Relaxed structures: PdIn2

In PdIn2, every In atom was replaced by Zn, Ga or Cd. Each began in the structure of PdIn2, and the atoms and the lattice relaxed within its symmetry.

PdIn2 (I4/mcm), relaxed in PBEsol (our DFT code):
{"group": "I4/mcm", "cell": {"a": 6.539, "c": 5.625}, "sites": [["In", "8h", 0.166, 0.334, 0], ["Pd", "4a", 0, 0, 0.25]]}

PdIn2 (I4/mcm), relaxed in rSCAN (VASP):
{"group": "I4/mcm", "cell": {"a": 6.577, "c": 5.705}, "sites": [["In", "8h", 0.1671, 0.3329, 0], ["Pd", "4a", 0, 0, 0.25]]}

PdZn2 (P4/mmm), relaxed in rSCAN (VASP):
{"group": "P4/mmm", "cell": {"a": 4.314, "c": 2.774}, "sites": [["Pd", "1d", 0.5, 0.5, 0.5], ["Zn", "2f", 0, 0.5, 0]]}

PdGa2 (I4/mcm), relaxed in PBEsol (our DFT code):
{"group": "I4/mcm", "cell": {"a": 5.987, "c": 5.393}, "sites": [["Ga", "8h", 0.1571, 0.3429, 0], ["Pd", "4a", 0, 0, 0.25]]}

PdGa2 (I4/mcm), relaxed in rSCAN (VASP):
{"group": "I4/mcm", "cell": {"a": 5.942, "c": 5.56}, "sites": [["Ga", "8h", 0.1568, 0.3432, 0], ["Pd", "4a", 0, 0, 0.25]]}

PdCd2 (I4/mcm), relaxed in rSCAN (VASP):
{"group": "I4/mcm", "cell": {"a": 6.44, "c": 5.732}, "sites": [["Cd", "8h", 0.1746, 0.3254, 0], ["Pd", "4a", 0, 0, 0.25]]}

PdCd2 (I4/mcm), held on the lattice of PdIn2, relaxed in PBEsol (our DFT code) (doubtful):
{"group": "I4/mcm", "cell": {"a": 6.539, "c": 5.625}, "sites": [["Cd", "8h", 0.1951, 0.3049, 0], ["Pd", "4a", 0, 0, 0.25]]}

PdCd2 (I4/mcm), held on the lattice of PdIn2, relaxed in rSCAN (VASP):
{"group": "I4/mcm", "cell": {"a": 6.575, "c": 5.706}, "sites": [["Cd", "8h", 0.2086, 0.2914, 0], ["Pd", "4a", 0, 0, 0.25]]}
